Monoclinic SnMoO5 from first principles

The starting structure is that of Ta2O5 (P2/m), with Ta replaced by equal parts of Sn and Mo in one ordered arrangement.

How was it computed?
PBEsol: plane-wave DFT (our DFT code), gave the structure
HSE06@PBE: hybrid DFT (GPAW), at the PBEsol geometry
MACE-MPA-0: machine-learned potential, relaxed for itself
r2SCAN: meta-GGA DFT (our DFT code), at the PBEsol geometry

Computing times, on virtual CPUs of a shared Intel Xeon (Granite Rapids) server
Method | k-points | One run
PBEsol (our DFT code) | 9×9×5 | 2.4 min on 1 CPU
r2SCAN (our DFT code) | 9×9×5 | 4 min on 1 CPU
HSE06@PBE (GPAW) | 5×5×3 | not given
MACE-MPA-0 | n/a | under 1 s on 1 CPU
One run is the wall time to compute the 7-atom cell from scratch, at fixed geometry with those k-points, plus any analysis of its bands, orbitals and charges, which differs between methods.

A machine-learned potential finds that this structure, once disturbed, distorts and gains at least 21 meV per atom. The HSE06@PBE k-mesh misses a band edge, which was reached by a step of 0.17 eV along the PBEsol bands.

What does the calculation predict?
Property | Method and value
Band gap (eV) | PBEsol gives 0.63, HSE06@PBE gives 2.38, r2SCAN gives 0.90
Formation energy (eV/atom) | PBEsol gives −1.694
Volume per atom (Å³) | PBEsol gives 13.47, MACE-MPA-0 gives 14.47

In PBEsol the gap is indirect; the valence edge is mainly O p; the conduction edge is mainly Mo d and O p.

What is known of its stability?
At 0 K, MACE-MPA-0 finds it unstable, with imaginary vibration at the zone centre (down to 234i cm⁻¹).

Where are the atoms?
The crystal is monoclinic (Pm). Its primitive cell in POSCAR format:
SnMoO5
1.0
3.7998 0 0.2582
0 3.738 0
-1.352 0 6.5449
O Mo Sn
5 1 1
Direct
0.6751 0.5 0.7939
0.2214 0.5 0.2812
0.1976 0 0.8264
0.7568 0 0.0888
0.6196 0 0.5126
0.724 0 0.7779
0.3055 0 0.2192

Sn has 6 O at 1.95 to 2.60 Å; Mo has 6 O at 1.76 to 2.07 Å.